Relaxed structures: HfCo2Sn

The Sn and Hf atoms of HfCo2Sn were arranged in different patterns on the sites that they share. All patterns used one cell of 16 atoms with 8 of these sites, and the atoms and the lattice relaxed.

HfCo2Sn (Fm-3m), spin-polarized, relaxed in PBEsol (VASP):
{"group": "Fm-3m", "cell": {"a": 6.165}, "sites": [["Co", "8c", 0.25, 0.25, 0.25], ["Hf", "4a", 0, 0, 0], ["Sn", "4b", 0, 0, 0.5]]}

HfCo2Sn (Fm-3m), spin-polarized, relaxed in LDA (GPAW) (doubtful):
{"group": "Fm-3m", "cell": {"a": 6.096}, "sites": [["Co", "8c", 0.25, 0.25, 0.25], ["Hf", "4a", 0, 0, 0], ["Sn", "4b", 0, 0, 0.5]]}

HfCo2Sn (Pm-3m), spin-polarized, relaxed in LDA (GPAW) (doubtful):
{"group": "Pm-3m", "cell": {"a": 6.125}, "sites": [["Co", "8g", 0.2448, 0.2448, 0.2448], ["Hf", "1a", 0, 0, 0], ["Hf", "3d", 0, 0, 0.5], ["Sn", "1b", 0.5, 0.5, 0.5], ["Sn", "3c", 0, 0.5, 0.5]]}

HfCo2Sn (P4/mmm), spin-polarized, relaxed in PBEsol (VASP):
{"group": "P4/mmm", "cell": {"a": 3.169, "c": 5.936}, "sites": [["Co", "2h", 0.5, 0.5, 0.2447], ["Hf", "1a", 0, 0, 0], ["Sn", "1b", 0, 0, 0.5]]}
